Trigonal Pt2Re2S7Se from first principles

Pt2Re2S7Se was modelled from Mo2Re2S7Se (P3m1; itself made from MoS2 by substitution) by replacing Mo by Pt.

How was it computed?
We optimised the atoms and lattice with plane-wave PBE+D3(BJ) in GPAW, keeping the symmetry.

Computing times, on virtual CPUs of a shared server
Method | k-points | One run
PBE+D3(BJ) (GPAW) | 11×11×1 | 4.3 min on 8 CPUs
One run is the wall time to compute the 12-atom cell from scratch, at fixed geometry with those k-points, plus any analysis of its bands, orbitals and charges, which differs between methods.

A machine-learned potential finds that this structure, once disturbed, distorts and gains at least 170 meV per atom. The density of states is a broadened average over interpolated bands, and can be 20% or more from the value at the Fermi level itself. The formation energy's elemental references include the S8 molecule. The spins were started parallel, and another order may lie lower.

What does the calculation predict?
Formation energy (eV/atom): PBE+D3(BJ) gives −0.098
Spin moment per atom (μB): PBE+D3(BJ) gives 0.05
Volume per atom (Å³): PBE+D3(BJ) gives 17.87
Density of states within 0.4 eV of E_F (states/eV per atom): PBE+D3(BJ) gives 0.71

It has no band gap in PBE+D3(BJ), and the states at the Fermi level are mainly Re d and S p.

Where are the atoms?
data_Pt2Re2S7Se
_symmetry_space_group_name_H-M 'P3m1'
_symmetry_Int_Tables_number 156
_cell_length_a 3.31
_cell_length_b 3.31
_cell_length_c 22.611
_cell_angle_alpha 90
_cell_angle_beta 90
_cell_angle_gamma 120
loop_
_atom_site_label
_atom_site_fract_x
_atom_site_fract_y
_atom_site_fract_z
S1 0.3333 0.6667 0.315
S2 0 0 0.1964
S3 0.3333 0.6667 0.4479
S4 0 0 0.0675
S5 0.3333 0.6667 0.8033
S6 0 0 0.6832
S7 0 0 0.5502
Se1 0.3333 0.6667 0.94
Pt1 0 0 0.3833
Pt2 0.3333 0.6667 0.6148
Re1 0.3333 0.6667 0.1312
Re2 0 0 0.8673